Relaxed structures: WS2

Biaxial strain was applied to WS2 in the (10-10) plane. Positive strain is tensile. The atoms and the rest of the lattice relaxed, so that the only stress is the imposed one.

WS2 (R3m), -2% biaxial strain in the (10-10) plane, relaxed in PBE+D3(BJ):
{"group": "Cm", "cell": {"a": 5.501, "b": 3.094, "c": 6.187, "beta": 106.9}, "sites": [["S", "2a", 0.2464, 0, 0.7358], ["S", "2a", 0.4206, 0, 0.2684], ["W", "2a", 0.0017, 0, 0.0019]]}

WS2 (R3m), -1% biaxial strain in the (10-10) plane, relaxed in PBE+D3(BJ):
{"group": "Cm", "cell": {"a": 5.484, "b": 3.126, "c": 6.249, "beta": 106.84}, "sites": [["S", "2a", 0.2469, 0, 0.7388], ["S", "2a", 0.4207, 0, 0.2654], ["W", "2a", 0.0012, 0, 0.0019]]}

WS2 (R3m), +1% biaxial strain in the (10-10) plane, relaxed in PBE+D3(BJ):
{"group": "Cm", "cell": {"a": 5.454, "b": 3.189, "c": 6.373, "beta": 106.77}, "sites": [["S", "2a", 0.079, 0.5, 0.7406], ["S", "2a", 0.2524, 0.5, 0.2553], ["W", "2a", 0.4999, 0.5, 0.998]]}

WS2 (R3m), +2% biaxial strain in the (10-10) plane, relaxed in PBE+D3(BJ):
{"group": "Cm", "cell": {"a": 5.439, "b": 3.221, "c": 6.436, "beta": 106.76}, "sites": [["S", "2a", 0.0787, 0.5, 0.7436], ["S", "2a", 0.2522, 0.5, 0.2523], ["W", "2a", 0.0004, 0, 0.998]]}

WS2 (R3m), +2% biaxial strain in the (10-10) plane, other dimensions held, relaxed in PBE+D3(BJ):
{"group": "Cm", "cell": {"a": 5.469, "b": 3.221, "c": 6.426, "beta": 106.48}, "sites": [["S", "2a", 0.2497, 0, 0.7482], ["S", "2a", 0.4191, 0, 0.2559], ["W", "2a", 0.4999, 0.5, 0.002]]}
